Trigonal Nd2Li3Ag from first principles

This crystal was derived from LaAg2 (Fd-3m; itself made from Mg2La by substitution) by replacing 75% of the Ag by Li in an ordered pattern, then replacing La by Nd.

How was it computed?
VASP relaxed the cell in PBEsol, with PBE PAW potentials (Li_sv, Ag, Nd), a 520 eV cutoff, Gaussian smearing of 0.1 eV. That geometry also served for all-electron WC (FLEUR). A copy was also relaxed with the machine-learned potential MACE-MPA-0.

Computing times, on virtual CPUs of a shared server
Method | k-points | One run
PBEsol (VASP) | 8×8×8 | not given
WC (FLEUR) | 8×8×8 | 22 min on 2 CPUs
MACE-MPA-0 | n/a | under 1 s on 1 CPU
One run is the wall time to compute the 6-atom cell from scratch, at fixed geometry with those k-points, plus any analysis of its bands, orbitals and charges, which differs between methods.

PBEsol: Without U the 4f levels lie too near the Fermi level. WC: The open 4f shell is treated as ordinary bands, which puts it at or too near the Fermi level, so gaps aren't realistic. Bulk Nd2Li3Ag was computed with parallel spins. At its relaxed geometry under PBEsol, one antiparallel start ends about 90 meV per magnetic atom higher, and no other order was tried.

Where are the atoms?
data_Nd2Li3Ag
_symmetry_space_group_name_H-M 'R-3m'
_symmetry_Int_Tables_number 166
_cell_length_a 5.558
_cell_length_b 5.558
_cell_length_c 14.876
_cell_angle_alpha 90
_cell_angle_beta 90
_cell_angle_gamma 120
loop_
_atom_site_label
_atom_site_fract_x
_atom_site_fract_y
_atom_site_fract_z
Li1 0 0.5 0.5
Ag1 0 0 0
Nd1 0 0 0.3692

What is known of its stability?
At 0 K, MACE-MPA-0 finds a vibration that is very soft or unstable.

What does the calculation predict?
Property | PBEsol | MACE-MPA-0 | WC
Formation energy (eV/atom) | 0.008 | −0.029 | n/a
Spin moment per atom (μB) | 1.45 | n/a | 1.51
Volume per atom (Å³) | 22.11 | 23.69 | n/a
Bulk modulus (GPa) | n/a | 29 | n/a

It has no band gap in PBEsol, and the states at the Fermi level are mainly Nd f.